Relaxed structures: PbTiO3

In PbTiO3, one Ti atom in 6 was replaced by Zr or Bi. All runs used one cell of 30 atoms, in which the atoms and the lattice relaxed.

Zr substituting for Ti in PbTiO3 (P4mm), 1 in 6, relaxed in PBE (Quantum ESPRESSO):
30
Lattice="-3.8831 -4.7354 -3.8833 3.8831 -4.7354 -3.8833 3.8831 -4.7314 7.7616" pbc="T T T"
O 1.942 -7.001 -3.968
Pb -0.041 -5.456 -3.951
O 1.942 -11.769 -3.873
O -1.942 -7.064 -3.915
O 1.942 -9.46 -1.961
O -1.942 -4.558 -1.963
O 1.942 -4.625 -1.956
Ti -1.942 -2.822 -1.971
Zr 1.942 -7.535 -1.941
O -0.069 -6.981 -1.949
O 3.952 -6.981 -1.949
Ti 1.942 -2.88 -1.949
Pb 0.041 -0.721 -0.068
O 1.942 -11.797 0.011
Pb 3.865 -10.229 0.003
O 1.942 -7.004 0.082
Pb -0.046 -5.455 0.061
Pb 3.929 -5.455 0.061
O 3.872 -11.796 1.916
O 5.825 -9.273 1.936
Ti 5.825 -7.535 1.947
Ti 1.942 -2.806 1.938
O 1.942 -9.288 1.971
Ti 1.942 -7.541 1.969
O 0.004 -7.043 1.964
O 3.879 -7.043 1.964
O 1.942 -4.548 1.954
O 1.942 -7.013 3.882
Pb 3.902 -5.493 3.886
O 3.895 -7.061 5.799

Bi substituting for Ti in PbTiO3 (P4mm), 1 in 6, spin-polarized, relaxed in PBE (Quantum ESPRESSO):
30
Lattice="-3.8816 -4.9492 -3.8927 3.8816 -4.9492 -3.8927 3.8816 -4.9262 7.7564" pbc="T T T"
O 1.941 -7.184 -4.026
Pb -0.026 -5.71 -3.989
O 1.941 -12.317 -3.894
O -1.941 -7.32 -3.929
Bi 1.941 -8.001 -1.96
O -0.11 -7.187 -1.966
O 3.992 -7.187 -1.966
Ti -1.941 -2.952 -1.984
O 1.941 -10.106 -1.95
O -1.941 -4.676 -1.866
O 1.941 -4.701 -1.936
Ti 1.941 -2.975 -1.935
Pb 0.026 -0.761 -0.096
O 1.941 -12.303 -0.005
Pb 3.849 -10.782 -0.034
Pb -0.042 -5.756 0.049
Pb 3.924 -5.756 0.049
O 1.941 -7.241 0.121
O 3.879 -12.276 1.902
O 1.941 -9.67 1.886
Ti 5.822 -7.887 1.922
O 1.941 -4.649 1.904
Ti 1.941 -2.917 1.92
O 5.822 -9.62 1.953
Ti 1.941 -7.928 1.969
O 0.012 -7.388 1.962
O 3.87 -7.388 1.962
O 1.941 -7.386 3.867
Pb 3.914 -5.833 3.859
O 3.884 -7.327 5.795
